Relaxed structures: LiCH3O3

Hydrostatic pressure was applied to LiCH3O3. The atoms and the lattice relaxed at each pressure.

LiCH3O3 (Pna21), at 1 GPa, relaxed in r2SCAN+D3(BJ) (doubtful):
{"group": "Pna2_1", "cell": {"a": 9.835, "b": 6.05, "c": 4.747}, "sites": [["C", "4a", 0.2037, 0.1066, 0.2447], ["H", "4a", 0.0191, 0.5181, 0.3495], ["H", "4a", 0.1275, 0.6015, 0.1252], ["H", "4a", 0.2043, 0.6445, 0.6214], ["Li", "4a", 0.0527, 0.1116, 0.7272], ["O", "4a", 0.0294, 0.6037, 0.1752], ["O", "4a", 0.0939, 0.0823, 0.1142], ["O", "4a", 0.2159, 0.092, 0.5078]]}

LiCH3O3 (Pna21), at 1 GPa, relaxed in PBE+D3(BJ):
{"group": "Pna2_1", "cell": {"a": 9.849, "b": 6.198, "c": 4.791}, "sites": [["C", "4a", 0.2042, 0.1089, 0.2446], ["H", "4a", 0.0191, 0.519, 0.3504], ["H", "4a", 0.1279, 0.6018, 0.1245], ["H", "4a", 0.2044, 0.654, 0.623], ["Li", "4a", 0.0521, 0.1151, 0.7281], ["O", "4a", 0.0287, 0.6022, 0.1745], ["O", "4a", 0.0949, 0.078, 0.1131], ["O", "4a", 0.2164, 0.0936, 0.5069]]}

LiCH3O3 (Pna21), at 2 GPa, relaxed in r2SCAN+D3(BJ) (doubtful):
{"group": "Pna2_1", "cell": {"a": 9.787, "b": 5.902, "c": 4.719}, "sites": [["C", "4a", 0.2056, 0.1045, 0.2434], ["H", "4a", 0.0184, 0.5168, 0.3536], ["H", "4a", 0.1274, 0.5997, 0.1258], ["H", "4a", 0.2014, 0.6391, 0.6196], ["Li", "4a", 0.0539, 0.1088, 0.7254], ["O", "4a", 0.0288, 0.6026, 0.1765], ["O", "4a", 0.095, 0.084, 0.1126], ["O", "4a", 0.2175, 0.0898, 0.5082]]}

LiCH3O3 (Pna21), at 2 GPa, relaxed in PBE+D3(BJ):
{"group": "Pna2_1", "cell": {"a": 9.798, "b": 6.038, "c": 4.76}, "sites": [["C", "4a", 0.2061, 0.1074, 0.2433], ["H", "4a", 0.0184, 0.5175, 0.3549], ["H", "4a", 0.1279, 0.6, 0.1251], ["H", "4a", 0.2014, 0.6499, 0.6211], ["Li", "4a", 0.0533, 0.1126, 0.7262], ["O", "4a", 0.0281, 0.6008, 0.1758], ["O", "4a", 0.0958, 0.0797, 0.1115], ["O", "4a", 0.2179, 0.0916, 0.5073]]}

LiCH3O3 (Pna21), at 4 GPa, relaxed in r2SCAN+D3(BJ) (doubtful):
{"group": "Pna2_1", "cell": {"a": 9.71, "b": 5.678, "c": 4.671}, "sites": [["C", "4a", 0.2087, 0.1016, 0.2409], ["H", "4a", 0.0173, 0.5153, 0.3609], ["H", "4a", 0.1274, 0.597, 0.1272], ["H", "4a", 0.1968, 0.6312, 0.6165], ["Li", "4a", 0.0555, 0.1032, 0.7221], ["O", "4a", 0.028, 0.6015, 0.1794], ["O", "4a", 0.0969, 0.0866, 0.1096], ["O", "4a", 0.2198, 0.0864, 0.5086]]}

LiCH3O3 (Pna21), at 4 GPa, relaxed in PBE+D3(BJ):
{"group": "Pna2_1", "cell": {"a": 9.736, "b": 5.785, "c": 4.701}, "sites": [["C", "4a", 0.2091, 0.1033, 0.2412], ["H", "4a", 0.0171, 0.5155, 0.3618], ["H", "4a", 0.1278, 0.5971, 0.1262], ["H", "4a", 0.1968, 0.6387, 0.6173], ["Li", "4a", 0.0552, 0.1072, 0.7228], ["O", "4a", 0.0273, 0.5993, 0.1777], ["O", "4a", 0.0973, 0.0826, 0.1095], ["O", "4a", 0.2204, 0.0875, 0.5088]]}
